Relaxed structures from a DFT study of P on Te's site in MoTe2 (P63/mmc)

They can include metastable forms and reference structures, such as a clean host or a free molecule. Learned potentials proposed many of the starting structures, and made any amorphous part.

A periodic cell (Mo18PTe35, charge -1), relaxed in r2SCAN+rVV10:
54
Lattice="10.6266 0 0 5.3133 9.2029 0 0 0 14.1809" pbc="T T T"
Te 1.777 1.02 1.752
Te 5.317 1.022 1.755
Te 8.856 1.02 1.752
Te 3.544 4.089 1.754
Te 7.088 4.088 1.755
Te 10.63 4.092 1.751
Te 5.316 7.157 1.754
Te 8.857 7.156 1.754
Te 12.402 7.156 1.754
Mo 3.54 2.037 3.55
Mo 10.625 2.039 3.541
Mo 5.311 5.107 3.547
Mo 8.856 5.106 3.549
Mo 12.394 5.106 3.55
Mo 7.083 8.176 3.549
Mo 10.625 8.173 3.547
Mo 7.085 2.037 3.551
Mo 14.167 8.177 3.551
Te 1.769 1.024 5.345
Te 5.317 1.018 5.344
Te 8.867 1.025 5.347
Te 3.545 4.088 5.343
Te 7.089 4.088 5.343
Te 10.631 4.08 5.346
Te 5.317 7.157 5.343
Te 8.859 7.156 5.344
Te 12.4 7.157 5.344
Te 3.499 2.037 8.831
Te 7.126 2.037 8.828
Te 5.31 5.108 8.808
Te 8.884 5.067 8.835
Te 12.37 5.072 8.834
Te 7.062 8.223 8.837
Te 10.627 8.178 8.808
Te 14.186 8.216 8.828
P 10.621 2.038 9.148
Mo 5.319 1.013 10.608
Mo 1.69 1.079 10.63
Mo 8.94 1.069 10.628
Mo 10.633 3.989 10.632
Mo 3.557 4.096 10.608
Mo 7.077 4.096 10.608
Mo 5.315 7.146 10.61
Mo 8.869 7.163 10.602
Mo 12.395 7.167 10.607
Te 3.537 2.04 12.389
Te 7.088 2.041 12.391
Te 5.312 5.107 12.409
Te 8.857 5.1 12.388
Te 12.394 5.103 12.387
Te 7.079 8.184 12.386
Te 10.626 8.176 12.4
Te 14.171 8.181 12.392
Te 10.622 2.038 12.52

A periodic cell (Mo18PTe35, charge +1), relaxed in r2SCAN+rVV10:
54
Lattice="10.6266 0 0 5.3133 9.2029 0 0 0 14.1809" pbc="T T T"
Te 1.779 1.019 1.786
Te 5.315 1.021 1.798
Te 8.851 1.019 1.785
Te 3.542 4.089 1.799
Te 7.085 4.089 1.798
Te 10.628 4.096 1.786
Te 5.313 7.156 1.798
Te 8.857 7.158 1.798
Te 12.398 7.158 1.798
Mo 3.536 2.038 3.6
Mo 7.088 2.037 3.598
Mo 10.625 2.041 3.575
Mo 5.309 5.106 3.604
Mo 8.856 5.104 3.598
Mo 12.39 5.106 3.599
Mo 7.08 8.18 3.598
Mo 10.624 8.177 3.601
Mo 14.166 8.181 3.598
Te 1.76 1.031 5.385
Te 5.318 1.027 5.385
Te 8.878 1.033 5.384
Te 3.539 4.088 5.385
Te 7.092 4.086 5.384
Te 10.629 4.072 5.385
Te 5.315 7.162 5.383
Te 8.856 7.157 5.381
Te 12.403 7.157 5.385
Te 5.313 5.111 8.732
Te 10.623 8.176 8.736
Te 3.506 2.041 8.763
Te 7.113 2.043 8.759
Te 8.868 5.083 8.759
Te 12.377 5.082 8.763
Te 7.067 8.204 8.758
Te 14.184 8.202 8.759
P 10.626 2.042 9.226
Mo 5.321 1.025 10.522
Mo 1.716 1.055 10.546
Mo 8.919 1.059 10.537
Mo 10.628 4.025 10.547
Mo 3.558 4.1 10.528
Mo 7.074 4.101 10.53
Mo 5.319 7.143 10.53
Mo 8.867 7.165 10.528
Mo 12.403 7.164 10.523
Te 3.546 2.047 12.328
Te 7.083 2.051 12.329
Te 5.313 5.11 12.346
Te 8.848 5.111 12.331
Te 12.402 5.111 12.329
Te 7.083 8.172 12.332
Te 10.63 8.18 12.328
Te 14.175 8.172 12.329
Te 10.625 2.041 12.443

A periodic cell (Mo18PTe35, atomic moments summing to 0.8 μB), relaxed in r2SCAN+rVV10:
54
Lattice="10.6266 0 0 5.3133 9.2029 0 0 0 14.1809" pbc="T T T"
Te 1.781 1.018 1.773
Te 5.317 1.021 1.781
Te 8.853 1.018 1.773
Te 3.545 4.089 1.782
Te 7.086 4.089 1.782
Te 10.63 4.096 1.773
Te 5.315 7.155 1.782
Te 8.859 7.156 1.781
Te 12.401 7.156 1.781
Mo 3.539 2.037 3.576
Mo 7.086 2.037 3.576
Mo 10.625 2.039 3.557
Mo 5.311 5.105 3.58
Mo 8.856 5.105 3.575
Mo 12.393 5.105 3.576
Mo 7.082 8.176 3.575
Mo 10.625 8.173 3.576
Mo 14.166 8.177 3.576
Te 1.764 1.027 5.364
Te 5.318 1.022 5.366
Te 8.872 1.028 5.366
Te 3.541 4.086 5.367
Te 7.092 4.086 5.367
Te 10.63 4.077 5.365
Te 5.317 7.161 5.367
Te 8.858 7.156 5.365
Te 12.403 7.156 5.367
Te 3.507 2.037 8.805
Te 7.112 2.04 8.802
Te 5.312 5.109 8.772
Te 8.873 5.079 8.804
Te 12.375 5.08 8.806
Te 7.067 8.208 8.804
Te 10.623 8.175 8.777
Te 14.181 8.204 8.802
P 10.622 2.039 9.235
Mo 5.321 1.015 10.575
Mo 1.712 1.06 10.599
Mo 8.922 1.06 10.593
Mo 10.629 4.017 10.601
Mo 3.562 4.099 10.575
Mo 7.074 4.101 10.577
Mo 5.318 7.141 10.577
Mo 8.868 7.164 10.575
Mo 12.397 7.166 10.575
Te 3.544 2.044 12.365
Te 7.083 2.047 12.367
Te 5.312 5.107 12.388
Te 8.85 5.106 12.368
Te 12.401 5.107 12.365
Te 7.079 8.173 12.368
Te 10.626 8.175 12.373
Te 14.173 8.172 12.366
Te 10.623 2.039 12.485

A periodic cell (Mo18PTe35, charge +1), relaxed in r2SCAN+rVV10:
54
Lattice="10.6266 0 0 5.3133 9.2029 0 0 0 14.1809" pbc="T T T"
Te 1.777 1.022 1.764
Te 5.316 1.021 1.774
Te 8.854 1.022 1.765
Te 3.546 4.093 1.779
Te 7.082 4.093 1.778
Te 10.628 4.096 1.766
Te 5.313 7.155 1.778
Te 8.859 7.16 1.777
Te 12.396 7.16 1.774
Mo 10.624 2.042 3.547
Mo 3.537 2.039 3.568
Mo 7.085 2.038 3.567
Mo 5.309 5.107 3.579
Mo 8.854 5.104 3.568
Mo 12.39 5.108 3.568
Mo 7.078 8.179 3.567
Mo 10.624 8.177 3.571
Mo 14.164 8.179 3.567
Te 1.763 1.03 5.35
Te 5.318 1.026 5.356
Te 8.87 1.03 5.352
Te 3.538 4.086 5.36
Te 7.093 4.084 5.36
Te 10.629 4.078 5.355
Te 5.315 7.165 5.359
Te 8.857 7.157 5.353
Te 12.403 7.158 5.358
Te 3.517 2.041 8.769
Te 7.101 2.038 8.767
Te 5.322 5.118 8.838
Te 8.858 5.1 8.758
Te 12.385 5.093 8.767
Te 7.076 8.191 8.757
Te 10.614 8.172 8.829
Te 14.172 8.197 8.765
P 10.628 2.047 9.614
Mo 1.858 0.969 10.613
Mo 8.782 0.98 10.605
Mo 5.316 1.087 10.569
Mo 3.496 4.064 10.576
Mo 7.153 4.057 10.58
Mo 10.624 4.193 10.611
Mo 8.797 7.125 10.578
Mo 12.456 7.129 10.57
Mo 5.319 7.238 10.58
Te 5.318 5.114 12.324
Te 10.619 8.173 12.314
Te 7.062 2.043 12.415
Te 10.627 2.045 12.378
Te 3.567 2.052 12.414
Te 8.836 5.13 12.426
Te 12.418 5.128 12.415
Te 7.093 8.151 12.426
Te 14.157 8.158 12.415

A periodic cell (Mo38PTe75, atomic moments summing to 0.8 μB), relaxed in r2SCAN+rVV10:
114
Lattice="-12.3977 -9.2029 0 -14.1688 6.1353 0 -7.0844 0 -14.1809" pbc="T T T"
Te -17.709 -8.18 -12.458
Te -26.567 -5.109 -12.456
Te -23.02 -5.113 -12.453
Te -19.481 -5.111 -12.457
Te -15.941 -5.113 -12.451
Te -28.34 -2.043 -12.456
Te -24.796 -2.044 -12.457
Te -21.252 -2.045 -12.455
Te -17.711 -2.048 -12.453
Te -14.169 -2.046 -12.455
Te -10.623 -2.042 -12.454
Te -26.566 1.026 -12.455
Te -23.023 1.024 -12.456
Te -19.483 1.024 -12.456
Te -15.943 1.022 -12.453
Te -12.392 1.022 -12.451
Te -8.855 1.023 -12.458
Te -21.254 4.093 -12.45
Te -17.713 4.092 -12.454
Mo -19.481 -7.158 -10.666
Mo -15.944 -7.16 -10.656
Mo -28.338 -4.09 -10.659
Mo -24.794 -4.09 -10.66
Mo -21.249 -4.092 -10.656
Mo -17.715 -4.094 -10.654
Mo -14.169 -4.09 -10.657
Mo -26.567 -1.022 -10.661
Mo -23.025 -1.022 -10.661
Mo -19.482 -1.022 -10.659
Mo -15.94 -1.025 -10.657
Mo -12.398 -1.025 -10.657
Mo -8.855 -1.017 -10.655
Mo -24.792 2.046 -10.659
Mo -21.253 2.045 -10.657
Mo -17.714 2.046 -10.658
Mo -14.168 2.046 -10.661
Mo -10.62 2.044 -10.655
Mo -19.482 5.118 -10.656
Te -17.719 -8.174 -8.858
Te -23.023 -5.111 -8.862
Te -19.482 -5.123 -8.858
Te -15.94 -5.113 -8.861
Te -12.394 -5.112 -8.865
Te -28.338 -2.044 -8.863
Te -24.796 -2.044 -8.866
Te -21.254 -2.044 -8.864
Te -17.712 -2.046 -8.862
Te -14.169 -2.045 -8.861
Te -10.623 -2.043 -8.862
Te -23.023 1.022 -8.863
Te -19.481 1.022 -8.862
Te -15.939 1.024 -8.865
Te -12.396 1.024 -8.864
Te -8.844 1.031 -8.857
Te -21.251 4.094 -8.861
Te -17.711 4.092 -8.862
Te -14.168 4.091 -8.865
Te -15.985 -7.157 -5.364
Te -12.407 -7.158 -5.38
Te -24.799 -4.09 -5.383
Te -21.237 -4.127 -5.363
Te -17.733 -4.126 -5.361
Te -14.171 -4.089 -5.383
Te -10.624 -4.087 -5.379
Te -23.024 -1.031 -5.378
Te -19.484 -1.032 -5.381
Te -15.944 -1.025 -5.379
Te -12.39 -1.016 -5.382
Te -8.836 -0.985 -5.36
Te -5.338 -0.987 -5.363
Te -21.255 2.045 -5.382
Te -14.166 2.049 -5.38
Te -10.585 2.047 -5.361
Te -17.719 2.051 -5.379
Te -15.953 5.118 -5.38
P -19.484 -7.158 -4.89
Mo -14.18 -8.176 -3.583
Mo -19.485 -5.178 -3.555
Mo -23.034 -5.107 -3.578
Mo -15.934 -5.108 -3.579
Mo -12.4 -5.109 -3.587
Mo -8.852 -5.114 -3.586
Mo -21.25 -2.055 -3.584
Mo -17.714 -2.051 -3.584
Mo -7.086 -2.053 -3.577
Mo -24.802 -2.047 -3.586
Mo -14.163 -2.043 -3.588
Mo -10.622 -2.039 -3.585
Mo -19.487 1.018 -3.585
Mo -15.942 1.026 -3.587
Mo -12.391 1.027 -3.585
Mo -8.804 1.054 -3.551
Mo -5.371 1.055 -3.553
Mo -17.72 4.097 -3.583
Mo -14.173 4.097 -3.586
Te -12.402 -7.155 -1.791
Te -15.94 -7.15 -1.779
Te -24.805 -4.087 -1.783
Te -21.262 -4.093 -1.779
Te -17.705 -4.092 -1.781
Te -14.164 -4.084 -1.785
Te -10.625 -4.09 -1.794
Te -7.085 -4.099 -1.782
Te -23.026 -1.027 -1.794
Te -19.483 -1.028 -1.789
Te -15.938 -1.023 -1.795
Te -12.394 -1.02 -1.791
Te -8.853 -1.031 -1.778
Te -5.32 -1.029 -1.779
Te -17.714 2.045 -1.792
Te -14.171 2.047 -1.793
Te -10.633 2.053 -1.777
Te -15.947 5.116 -1.79
Te -7.086 2.044 -1.667

A periodic cell (Mo38PTe75, charge -1), relaxed in r2SCAN+rVV10:
114
Lattice="-12.3977 -9.2029 0 -14.1688 6.1353 0 -7.0844 0 -14.1809" pbc="T T T"
Te -17.711 -8.182 -12.432
Te -26.567 -5.111 -12.428
Te -23.022 -5.114 -12.427
Te -19.482 -5.113 -12.431
Te -15.942 -5.115 -12.429
Te -28.34 -2.046 -12.43
Te -24.796 -2.046 -12.431
Te -21.253 -2.047 -12.43
Te -17.71 -2.048 -12.43
Te -14.169 -2.046 -12.431
Te -10.624 -2.043 -12.43
Te -26.567 1.024 -12.431
Te -23.024 1.023 -12.431
Te -19.481 1.023 -12.432
Te -15.941 1.021 -12.426
Te -12.392 1.022 -12.425
Te -8.856 1.023 -12.43
Te -21.254 4.092 -12.429
Te -17.711 4.089 -12.43
Mo -19.482 -7.159 -10.638
Mo -15.944 -7.16 -10.632
Mo -28.34 -4.09 -10.632
Mo -24.794 -4.09 -10.633
Mo -21.25 -4.092 -10.631
Mo -17.714 -4.093 -10.631
Mo -14.17 -4.091 -10.634
Mo -26.568 -1.022 -10.635
Mo -23.025 -1.023 -10.635
Mo -19.482 -1.023 -10.635
Mo -15.94 -1.025 -10.632
Mo -12.398 -1.025 -10.632
Mo -8.855 -1.019 -10.631
Mo -24.795 2.046 -10.634
Mo -21.253 2.045 -10.634
Mo -17.713 2.046 -10.632
Mo -14.167 2.045 -10.633
Mo -10.621 2.044 -10.628
Mo -19.482 5.115 -10.632
Te -17.718 -8.176 -8.832
Te -23.022 -5.112 -8.835
Te -19.482 -5.122 -8.831
Te -15.941 -5.114 -8.836
Te -12.397 -5.112 -8.838
Te -28.34 -2.045 -8.836
Te -24.796 -2.044 -8.838
Te -21.253 -2.045 -8.837
Te -17.713 -2.047 -8.836
Te -14.169 -2.047 -8.836
Te -10.625 -2.044 -8.835
Te -23.024 1.022 -8.838
Te -19.483 1.021 -8.837
Te -15.94 1.022 -8.837
Te -12.395 1.021 -8.835
Te -8.846 1.027 -8.829
Te -21.252 4.092 -8.837
Te -17.712 4.091 -8.834
Te -14.169 4.09 -8.837
Te -12.414 -7.156 -5.357
Te -24.793 -4.095 -5.36
Te -14.176 -4.091 -5.362
Te -10.619 -4.08 -5.359
Te -23.021 -1.037 -5.358
Te -19.484 -1.033 -5.36
Te -15.945 -1.031 -5.361
Te -12.387 -1.017 -5.361
Te -14.158 2.047 -5.359
Te -21.253 2.052 -5.361
Te -17.718 2.055 -5.36
Te -15.953 5.12 -5.359
Te -16.004 -7.161 -5.341
Te -21.22 -4.143 -5.342
Te -17.748 -4.14 -5.341
Te -8.828 -0.966 -5.341
Te -5.343 -0.967 -5.341
Te -10.567 2.04 -5.341
P -19.485 -7.159 -5.013
Mo -14.184 -8.179 -3.562
Mo -23.029 -5.111 -3.557
Mo -15.938 -5.109 -3.558
Mo -12.398 -5.105 -3.567
Mo -8.851 -5.117 -3.568
Mo -21.248 -2.056 -3.563
Mo -17.718 -2.052 -3.565
Mo -24.803 -2.048 -3.566
Mo -14.164 -2.045 -3.567
Mo -10.621 -2.034 -3.563
Mo -7.086 -2.05 -3.556
Mo -19.486 1.019 -3.567
Mo -15.941 1.024 -3.57
Mo -12.388 1.021 -3.563
Mo -17.718 4.101 -3.563
Mo -14.173 4.095 -3.566
Mo -19.484 -5.216 -3.531
Mo -8.768 1.074 -3.531
Mo -5.405 1.075 -3.531
Te -15.955 -7.152 -1.765
Te -12.406 -7.153 -1.774
Te -24.802 -4.089 -1.766
Te -21.252 -4.102 -1.765
Te -17.716 -4.098 -1.767
Te -14.166 -4.086 -1.766
Te -10.62 -4.088 -1.774
Te -7.085 -4.097 -1.766
Te -23.027 -1.03 -1.775
Te -19.483 -1.028 -1.77
Te -15.941 -1.024 -1.777
Te -12.393 -1.02 -1.77
Te -8.848 -1.014 -1.764
Te -5.324 -1.015 -1.766
Te -17.714 2.047 -1.775
Te -14.168 2.046 -1.775
Te -10.618 2.048 -1.766
Te -15.949 5.116 -1.769
Te -7.086 2.046 -1.632

A periodic cell (Mo18PTe35, net moment 1 μB), relaxed in HSE06:
54
Lattice="10.6266 0 0 5.3133 9.2029 0 0 0 14.1809" pbc="T T T"
Te 1.78 1.018 1.794
Te 5.316 1.02 1.803
Te 8.852 1.017 1.795
Te 3.544 4.088 1.804
Te 7.085 4.088 1.804
Te 10.63 4.095 1.795
Te 5.314 7.154 1.804
Te 8.858 7.156 1.803
Te 12.401 7.155 1.803
Mo 3.539 2.037 3.576
Mo 7.086 2.037 3.576
Mo 10.625 2.039 3.557
Mo 5.311 5.106 3.58
Mo 8.856 5.105 3.575
Mo 12.394 5.106 3.576
Mo 7.083 8.177 3.575
Mo 10.626 8.174 3.576
Mo 14.167 8.178 3.576
Te 1.763 1.027 5.342
Te 5.317 1.021 5.344
Te 8.871 1.028 5.344
Te 3.54 4.085 5.346
Te 7.091 4.085 5.345
Te 10.629 4.076 5.343
Te 5.316 7.16 5.345
Te 8.858 7.155 5.343
Te 12.402 7.155 5.345
Te 3.508 2.038 8.827
Te 7.113 2.041 8.824
Te 5.313 5.11 8.794
Te 8.874 5.08 8.825
Te 12.376 5.081 8.828
Te 7.068 8.209 8.825
Te 10.624 8.176 8.799
Te 14.182 8.204 8.824
P 10.622 2.04 9.256
Mo 5.32 1.015 10.575
Mo 1.711 1.059 10.599
Mo 8.921 1.059 10.593
Mo 10.629 4.017 10.601
Mo 3.561 4.099 10.575
Mo 7.073 4.1 10.577
Mo 5.318 7.14 10.577
Mo 8.868 7.163 10.575
Mo 12.396 7.165 10.575
Te 3.545 2.045 12.343
Te 7.084 2.047 12.345
Te 8.851 5.107 12.347
Te 12.402 5.108 12.344
Te 7.08 8.173 12.346
Te 14.174 8.172 12.345
Te 5.313 5.108 12.366
Te 10.627 8.175 12.351
Te 10.624 2.039 12.463

A periodic cell (Mo18PTe35, charge -1), relaxed in HSE06:
54
Lattice="10.6266 0 0 5.3133 9.2029 0 0 0 14.1809" pbc="T T T"
Te 1.776 1.019 1.773
Te 5.317 1.022 1.777
Te 8.855 1.019 1.774
Te 3.543 4.088 1.776
Te 7.088 4.088 1.776
Te 10.629 4.091 1.773
Te 5.315 7.157 1.776
Te 8.857 7.155 1.776
Te 12.402 7.156 1.776
Mo 3.54 2.038 3.55
Mo 10.626 2.039 3.541
Mo 5.312 5.107 3.547
Mo 8.856 5.106 3.549
Mo 12.395 5.106 3.55
Mo 7.083 8.177 3.549
Mo 10.626 8.174 3.547
Mo 7.085 2.038 3.551
Mo 14.167 8.177 3.551
Te 1.768 1.023 5.324
Te 5.316 1.018 5.323
Te 8.866 1.024 5.326
Te 3.544 4.087 5.322
Te 7.088 4.088 5.322
Te 10.63 4.08 5.324
Te 5.316 7.157 5.322
Te 8.858 7.155 5.322
Te 12.399 7.156 5.323
Te 7.127 2.037 8.85
Te 5.311 5.108 8.83
Te 10.628 8.178 8.829
Te 3.5 2.038 8.852
Te 8.885 5.068 8.856
Te 12.371 5.073 8.855
Te 7.063 8.224 8.858
Te 14.187 8.217 8.85
P 10.622 2.039 9.17
Mo 5.319 1.012 10.608
Mo 1.69 1.078 10.63
Mo 8.94 1.068 10.628
Mo 10.632 3.988 10.632
Mo 3.557 4.095 10.608
Mo 7.077 4.095 10.608
Mo 5.314 7.145 10.609
Mo 8.868 7.162 10.602
Mo 12.394 7.166 10.607
Te 3.538 2.041 12.368
Te 7.089 2.041 12.369
Te 5.313 5.108 12.387
Te 8.858 5.101 12.367
Te 12.395 5.104 12.366
Te 7.079 8.184 12.364
Te 10.627 8.177 12.378
Te 14.172 8.181 12.37
Te 10.623 2.039 12.498

A periodic cell (Mo18PTe35, charge +1), relaxed in HSE06:
54
Lattice="10.6266 0 0 5.3133 9.2029 0 0 0 14.1809" pbc="T T T"
Te 1.779 1.019 1.819
Te 5.315 1.021 1.829
Te 8.851 1.019 1.819
Te 3.543 4.089 1.83
Te 7.083 4.089 1.83
Te 10.628 4.096 1.82
Te 5.313 7.154 1.83
Te 8.858 7.157 1.83
Te 12.398 7.157 1.829
Mo 3.536 2.038 3.602
Mo 7.086 2.038 3.602
Mo 10.624 2.041 3.581
Mo 5.309 5.106 3.608
Mo 8.855 5.104 3.601
Mo 12.391 5.106 3.602
Mo 7.08 8.179 3.601
Mo 10.624 8.176 3.604
Mo 14.166 8.18 3.602
Te 1.76 1.031 5.362
Te 5.317 1.027 5.363
Te 8.873 1.031 5.364
Te 3.538 4.087 5.365
Te 7.091 4.085 5.364
Te 10.628 4.075 5.364
Te 5.314 7.163 5.364
Te 8.856 7.157 5.36
Te 12.403 7.157 5.363
Te 5.314 5.112 8.744
Te 10.622 8.176 8.75
Te 3.509 2.041 8.782
Te 7.109 2.045 8.778
Te 8.867 5.087 8.778
Te 12.378 5.084 8.781
Te 7.069 8.201 8.777
Te 14.183 8.2 8.777
P 10.625 2.043 9.266
Mo 5.321 1.026 10.515
Mo 1.721 1.053 10.546
Mo 8.915 1.056 10.538
Mo 10.629 4.032 10.548
Mo 3.561 4.101 10.523
Mo 7.073 4.102 10.525
Mo 5.319 7.141 10.525
Mo 8.867 7.165 10.524
Mo 12.404 7.164 10.517
Te 3.548 2.05 12.295
Te 7.082 2.052 12.297
Te 5.313 5.109 12.319
Te 8.847 5.111 12.302
Te 12.407 5.112 12.296
Te 7.081 8.169 12.301
Te 10.63 8.18 12.293
Te 14.177 8.169 12.297
Te 10.626 2.042 12.414

A periodic cell (Mo18PTe35, net moment 1 μB), relaxed in DD-RSH-CAM:
54
Lattice="10.6266 0 0 5.3133 9.2029 0 0 0 14.1809" pbc="T T T"
Te 1.78 1.018 1.79
Te 5.317 1.021 1.799
Te 8.852 1.017 1.79
Te 3.545 4.088 1.8
Te 7.085 4.088 1.8
Te 10.63 4.095 1.791
Te 5.315 7.155 1.8
Te 8.858 7.156 1.799
Te 12.401 7.156 1.798
Mo 3.539 2.037 3.576
Mo 7.086 2.037 3.576
Mo 10.625 2.039 3.557
Mo 5.311 5.106 3.58
Mo 8.856 5.105 3.575
Mo 12.394 5.106 3.576
Mo 7.082 8.177 3.575
Mo 10.626 8.174 3.576
Mo 14.167 8.178 3.576
Te 1.764 1.027 5.346
Te 5.318 1.022 5.348
Te 8.871 1.028 5.348
Te 3.541 4.086 5.35
Te 7.092 4.086 5.349
Te 10.629 4.076 5.347
Te 5.316 7.161 5.349
Te 8.858 7.155 5.347
Te 12.402 7.155 5.349
Te 3.508 2.037 8.823
Te 7.113 2.04 8.82
Te 5.313 5.11 8.79
Te 8.874 5.08 8.821
Te 12.376 5.081 8.824
Te 7.068 8.208 8.821
Te 10.624 8.175 8.795
Te 14.182 8.204 8.82
P 10.622 2.04 9.252
Mo 5.32 1.015 10.575
Mo 1.711 1.059 10.599
Mo 8.921 1.059 10.593
Mo 10.629 4.017 10.601
Mo 3.561 4.099 10.575
Mo 7.073 4.1 10.577
Mo 5.318 7.14 10.577
Mo 8.868 7.163 10.575
Mo 12.396 7.165 10.575
Te 3.545 2.045 12.347
Te 7.084 2.047 12.349
Te 12.402 5.108 12.348
Te 14.174 8.172 12.349
Te 5.312 5.108 12.37
Te 8.851 5.106 12.351
Te 7.08 8.173 12.35
Te 10.627 8.175 12.355
Te 10.624 2.039 12.467

A periodic cell (Mo18PTe35, charge -1), relaxed in DD-RSH-CAM:
54
Lattice="10.6266 0 0 5.3133 9.2029 0 0 0 14.1809" pbc="T T T"
Te 1.777 1.02 1.769
Te 5.317 1.022 1.773
Te 8.855 1.019 1.77
Te 3.543 4.089 1.772
Te 7.088 4.088 1.772
Te 10.63 4.091 1.769
Te 5.315 7.157 1.772
Te 8.857 7.156 1.772
Te 12.402 7.156 1.772
Mo 3.54 2.038 3.55
Mo 10.626 2.039 3.541
Mo 5.312 5.107 3.547
Mo 8.856 5.106 3.549
Mo 12.395 5.106 3.55
Mo 7.083 8.176 3.549
Mo 10.626 8.173 3.547
Mo 7.085 2.038 3.551
Mo 14.167 8.177 3.551
Te 1.768 1.024 5.328
Te 5.316 1.018 5.327
Te 8.866 1.025 5.33
Te 3.544 4.088 5.326
Te 7.089 4.088 5.326
Te 10.63 4.08 5.328
Te 5.317 7.157 5.326
Te 8.859 7.156 5.326
Te 12.399 7.156 5.327
Te 3.5 2.037 8.848
Te 7.126 2.037 8.846
Te 5.311 5.108 8.826
Te 10.628 8.178 8.825
Te 14.187 8.217 8.846
Te 8.885 5.067 8.852
Te 12.371 5.073 8.851
Te 7.063 8.224 8.854
P 10.622 2.038 9.166
Mo 5.319 1.013 10.608
Mo 1.69 1.078 10.63
Mo 8.94 1.068 10.628
Mo 10.632 3.989 10.632
Mo 3.557 4.095 10.608
Mo 7.077 4.095 10.608
Mo 5.314 7.145 10.609
Mo 8.868 7.162 10.602
Mo 12.394 7.166 10.607
Te 3.538 2.041 12.372
Te 7.089 2.041 12.373
Te 5.312 5.107 12.391
Te 8.858 5.101 12.371
Te 12.395 5.104 12.37
Te 7.079 8.184 12.368
Te 10.627 8.176 12.382
Te 14.172 8.181 12.374
Te 10.622 2.038 12.502

A periodic cell (Mo18PTe35, charge +1), relaxed in DD-RSH-CAM:
54
Lattice="10.6266 0 0 5.3133 9.2029 0 0 0 14.1809" pbc="T T T"
Te 1.779 1.019 1.814
Te 5.315 1.021 1.824
Te 8.852 1.019 1.814
Te 3.543 4.089 1.826
Te 7.083 4.089 1.826
Te 10.628 4.096 1.815
Te 5.313 7.155 1.826
Te 8.858 7.157 1.825
Te 12.398 7.158 1.824
Mo 3.536 2.038 3.603
Mo 7.087 2.037 3.602
Mo 10.624 2.041 3.582
Mo 5.309 5.106 3.609
Mo 8.855 5.104 3.602
Mo 12.39 5.106 3.603
Mo 7.08 8.179 3.602
Mo 10.624 8.176 3.605
Mo 14.165 8.181 3.602
Te 1.76 1.031 5.366
Te 5.318 1.027 5.367
Te 8.874 1.032 5.368
Te 3.538 4.087 5.369
Te 7.092 4.085 5.368
Te 10.629 4.074 5.369
Te 5.315 7.164 5.367
Te 8.857 7.157 5.364
Te 12.404 7.157 5.367
Te 5.313 5.112 8.741
Te 10.621 8.175 8.746
Te 3.507 2.04 8.778
Te 7.11 2.044 8.774
Te 8.868 5.086 8.774
Te 12.377 5.083 8.778
Te 7.068 8.203 8.773
Te 14.183 8.201 8.774
P 10.624 2.042 9.26
Mo 5.322 1.025 10.514
Mo 1.721 1.054 10.546
Mo 8.914 1.056 10.537
Mo 10.629 4.031 10.548
Mo 3.561 4.101 10.522
Mo 7.074 4.102 10.525
Mo 5.319 7.142 10.524
Mo 8.866 7.165 10.523
Mo 12.404 7.164 10.516
Te 3.549 2.049 12.299
Te 7.081 2.052 12.301
Te 5.313 5.109 12.323
Te 8.848 5.111 12.306
Te 12.406 5.112 12.301
Te 7.081 8.168 12.306
Te 10.63 8.18 12.297
Te 14.176 8.169 12.302
Te 10.625 2.041 12.417
